Relaxed structures: ZrTiGe2

Shear strain was applied to ZrTiGe2 between [010] and [001]. The strain is the decrease of the right angle between them, in hundredths of a radian. Indices refer to the conventional cell of the ordered crystal (Pmma). Only the atoms relaxed in the strained cells.

ZrTiGe2 (Pmma), +1.5% shear strain between [010] and [001], relaxed in PBEsol (GPAW):
{"group": "P2_1/m", "cell": {"a": 3.811, "b": 7.618, "c": 4.719, "beta": 90.86}, "sites": [["Ge", "2a", 0, 0, 0], ["Ge", "2d", 0.5, 0, 0.5], ["Ti", "2e", 0.0002, 0.75, 0.5095], ["Zr", "2e", 0.4998, 0.25, 0.9899]]}

ZrTiGe2 (Pmma), +3% shear strain between [010] and [001], relaxed in PBEsol (GPAW):
{"group": "P2_1/m", "cell": {"a": 3.811, "b": 7.618, "c": 4.719, "beta": 91.72}, "sites": [["Ge", "2a", 0, 0, 0], ["Ge", "2d", 0.5, 0, 0.5], ["Ti", "2e", 0.0007, 0.75, 0.5113], ["Zr", "2e", 0.4993, 0.25, 0.9879]]}

ZrTiGe2 (Pmma), +4.5% shear strain between [010] and [001], relaxed in PBEsol (GPAW) (doubtful):
{"group": "P2_1/m", "cell": {"a": 3.812, "b": 7.618, "c": 4.72, "beta": 92.58}, "sites": [["Ge", "2a", 0, 0, 0], ["Ge", "2d", 0.5, 0, 0.5], ["Ti", "2e", 0.001, 0.75, 0.5111], ["Zr", "2e", 0.4991, 0.25, 0.9882]]}
